Relaxed structures: BiSbTe2

In BiSbTe2, every Te atom was replaced by S or Se. Each began in the structure of BiSbTe2, and the atoms and the lattice relaxed within its symmetry.

BiSbSe2 (P3m1), held on the lattice of BiSbTe2, relaxed in PBE+D3(BJ) (VASP):
{"group": "P3m1", "cell": {"a": 4.295, "c": 24.72}, "sites": [["Bi", "1b", "1/3", "2/3", 0.4671], ["Bi", "1c", "2/3", "1/3", 0.1478], ["Bi", "1c", "2/3", "1/3", 0.8518], ["Sb", "1a", 0, 0, 0.5343], ["Sb", "1c", "2/3", "1/3", 0.2992], ["Sb", "1c", "2/3", "1/3", 0.7002], ["Se", "1a", 0, 0, 0.0878], ["Se", "1a", 0, 0, 0.3577], ["Se", "1a", 0, 0, 0.7734], ["Se", "1b", "1/3", "2/3", 0.2267], ["Se", "1b", "1/3", "2/3", 0.642], ["Se", "1b", "1/3", "2/3", 0.912]]}
